Relaxed structures: TiAl2

In TiAl2, one Ti atom in 12 was replaced by Nb, Hf or Ta. All runs used one cell of 36 atoms, in which the atoms and the lattice relaxed.

Nb substituting for Ti in TiAl2 (Cmmm), 1 in 12, relaxed in PBEsol:
{"group": "Amm2", "cell": {"a": 7.926, "b": 11.707, "c": 12.094}, "sites": [["Al", "2a", 0, 0, 0.8342], ["Al", "2b", 0.5, 0, 0.8337], ["Al", "4c", 0.2495, 0, 0.0064], ["Al", "4c", 0.2508, 0, 0.661], ["Al", "4c", 0.2513, 0, 0.3322], ["Al", "4d", 0, 0.1672, 0.3322], ["Al", "4e", 0.5, 0.1669, 0.3332], ["Al", "8f", 0.25, 0.1669, 0.1605], ["Al", "8f", 0.2501, 0.1666, 0.8334], ["Al", "8f", 0.2514, 0.1669, 0.5068], ["Nb", "2a", 0, 0, 0.4879], ["Ti", "2a", 0, 0, 0.1772], ["Ti", "2b", 0.5, 0, 0.177], ["Ti", "2b", 0.5, 0, 0.4894], ["Ti", "4d", 0, 0.1663, 0.6777], ["Ti", "4d", 0, 0.1673, 0.9893], ["Ti", "4e", 0.5, 0.1663, 0.6777], ["Ti", "4e", 0.5, 0.1666, 0.9894]]}

Hf substituting for Ti in TiAl2 (Cmmm), 1 in 12, relaxed in PBEsol:
{"group": "Amm2", "cell": {"a": 7.952, "b": 11.741, "c": 12.117}, "sites": [["Al", "2a", 0, 0, 0.8338], ["Al", "2b", 0.5, 0, 0.8337], ["Al", "4c", 0.2496, 0, 0.0063], ["Al", "4c", 0.2527, 0, 0.331], ["Al", "4c", 0.2536, 0, 0.6623], ["Al", "4d", 0, 0.1683, 0.331], ["Al", "4e", 0.5, 0.1668, 0.3331], ["Al", "8f", 0.2504, 0.1665, 0.8335], ["Al", "8f", 0.2505, 0.1664, 0.1603], ["Al", "8f", 0.2539, 0.1687, 0.5067], ["Hf", "2a", 0, 0, 0.4912], ["Ti", "2a", 0, 0, 0.1771], ["Ti", "2b", 0.5, 0, 0.1767], ["Ti", "2b", 0.5, 0, 0.4891], ["Ti", "4d", 0, 0.1668, 0.6779], ["Ti", "4d", 0, 0.1675, 0.9892], ["Ti", "4e", 0.5, 0.1659, 0.9892], ["Ti", "4e", 0.5, 0.1673, 0.6781]]}

Ta substituting for Ti in TiAl2 (Cmmm), 1 in 12, relaxed in PBEsol:
{"group": "Amm2", "cell": {"a": 7.928, "b": 11.705, "c": 12.087}, "sites": [["Al", "2a", 0, 0, 0.8342], ["Al", "2b", 0.5, 0, 0.8339], ["Al", "4c", 0.2496, 0, 0.0064], ["Al", "4c", 0.2511, 0, 0.3324], ["Al", "4c", 0.2513, 0, 0.6609], ["Al", "4d", 0, 0.1673, 0.3322], ["Al", "4e", 0.5, 0.1669, 0.3331], ["Al", "8f", 0.2499, 0.1669, 0.1604], ["Al", "8f", 0.2501, 0.1665, 0.8333], ["Al", "8f", 0.2515, 0.1669, 0.5066], ["Ta", "2a", 0, 0, 0.4896], ["Ti", "2a", 0, 0, 0.1771], ["Ti", "2b", 0.5, 0, 0.1773], ["Ti", "2b", 0.5, 0, 0.4891], ["Ti", "4d", 0, 0.1656, 0.6771], ["Ti", "4d", 0, 0.1671, 0.9893], ["Ti", "4e", 0.5, 0.1663, 0.6777], ["Ti", "4e", 0.5, 0.1666, 0.9894]]}
